Computed properties of CaGeAs2 (I-42d)

This crystal was derived from MgGeAs2 (I-42d) by replacing Mg by Ca.

Method
VASP relaxed the cell in r2SCAN, with PBE PAW potentials (Ca_sv, Ge_d, As), a 500 eV cutoff, Gaussian smearing of 0.02 eV. A copy was also relaxed with the hybrid HSE06 (VASP) and PBEsol (Quantum ESPRESSO).

Computing times, on virtual CPUs of a shared Intel Xeon server
Method | k-points | One run
r2SCAN (VASP) | 6×6×6 | not given
PBEsol (Quantum ESPRESSO) | 6×6×6 | 2.6 min on 2 CPUs
r2SCAN+D3(BJ) (GPAW) | 6×6×6 | not given
OFR2 (VASP) | 6×6×6 | not given
HSE06 (VASP) | 3×3×3 | not given
One run is the wall time to compute the 8-atom cell from scratch, at fixed geometry with those k-points, plus any analysis of its bands, orbitals and charges, which differs between methods. Semilocal runs correct the energies, forces and stresses of HSE06 (VASP) for a coarse k-mesh, and a single run's time leaves them out.

The cell's proportions changed by 55% as it relaxed. A machine-learned potential finds that this structure, once disturbed, distorts and gains at least 38 meV per atom. The HSE06 k-mesh is coarse, which can put its gap about 0.05 eV off.

Structure
data_CaGeAs2
_symmetry_space_group_name_H-M 'I-42d'
_symmetry_Int_Tables_number 122
_cell_length_a 6.907
_cell_length_b 6.907
_cell_length_c 8.61
_cell_angle_alpha 90
_cell_angle_beta 90
_cell_angle_gamma 90
loop_
_atom_site_label
_atom_site_fract_x
_atom_site_fract_y
_atom_site_fract_z
Ca1 0 0 0
Ge1 0 0 0.5
As1 0.25 0.1868 0.375

Properties
Band gap (eV): r2SCAN gives 0.72, HSE06 gives 1.12, PBEsol gives 0.19
Formation energy (eV/atom): r2SCAN gives −0.606, HSE06 gives −0.572, PBEsol gives −0.473
Volume per atom (Å³): r2SCAN gives 25.67, HSE06 gives 25.75, PBEsol gives 24.85
Harmonic-mean electron mass (m_e): r2SCAN gives 0.433, HSE06 gives 0.421
Harmonic-mean hole mass (m_e): r2SCAN gives 0.28, HSE06 gives 0.26
Highest TO phonon at Γ (cm⁻¹): PBEsol gives 284

In r2SCAN the gap is indirect; the valence edge is mainly As p; the conduction edge is mainly Ge s, Ca d and As p.

Stability
At 0 K, PBEsol finds it unstable against strain.